Sr3NiAg (C2/m)

The starting structure is a calculated one from the Alexandria database (agm005763029).

Method
Our DFT code relaxed the cell in r2SCAN, with our DFT code's soft PAW datasets, plane waves to 500 eV, Gaussian smearing of 0.1 eV. That geometry also served for the hybrid HSE06 (our DFT code). A copy was also relaxed with PBEsol (our DFT code) and the machine-learned potential MACE-MPA-0.

Computing times, on virtual CPUs of a shared AMD EPYC server
Method | k-points | One run
r2SCAN (our DFT code) | 7×7×3 | 2 min on 1 CPU
r2SCAN (VASP) | 7×7×3 | not given
PBEsol (our DFT code) | 7×7×3 | 2 min on 1 CPU
r2SCAN (our DFT code, second run) | 7×7×3 | 1.8 min on 2 CPUs
SCAN+rVV10 (VASP) | 7×7×3 | not given
HSE06 (our DFT code) | 7×7×3 | 72 s on 8 CPUs
MACE-MPA-0 | n/a | under 1 s on 1 CPU
One run is the wall time to compute the 10-atom cell from scratch, at fixed geometry with those k-points, plus any analysis of its bands, orbitals and charges, which differs between methods.

The properties listed below are for a state with no moment on Ni. HSE06 tends to make a metal's bands too wide and its moments too large, so a GGA is often nearer to measurement. The density of states is a broadened average over interpolated bands, and can be 20% or more from the value at the Fermi level itself.

Structure
Monoclinic, C2/m (No. 12), with a = 18.354 Å, b = 4.153 Å, c = 9.512 Å, β = 100.0°
Ni 4i (0.2352, 0, 0.031)
Sr 4i (0.0618, 0, 0.337), 4i (0.2225, 0, 0.708), 4i (0.3934, 0, 0.042)
Ag 4i (0.4294, 0, 0.398)

Properties
Formation energy (eV/atom): r2SCAN gives −0.088, PBEsol gives −0.092, MACE-MPA-0 gives −0.137
Volume per atom (Å³): r2SCAN gives 35.71, PBEsol gives 33.28, MACE-MPA-0 gives 35.55
Bulk modulus (GPa): PBEsol gives 16, MACE-MPA-0 gives 17
Density of states at E_F (states/eV per atom): r2SCAN gives 0.81, HSE06 gives 0.63, PBEsol gives 0.86
Shear modulus (GPa): PBEsol gives 11, MACE-MPA-0 gives 10
Debye temperature from elasticity (K): PBEsol gives 161, MACE-MPA-0 gives 155
Highest phonon at Γ (cm⁻¹): PBEsol gives 275, MACE-MPA-0 gives 209

It has no band gap in r2SCAN. It has none in HSE06 either.

Stability
At 0 K, PBEsol finds no imaginary vibration at the zone centre.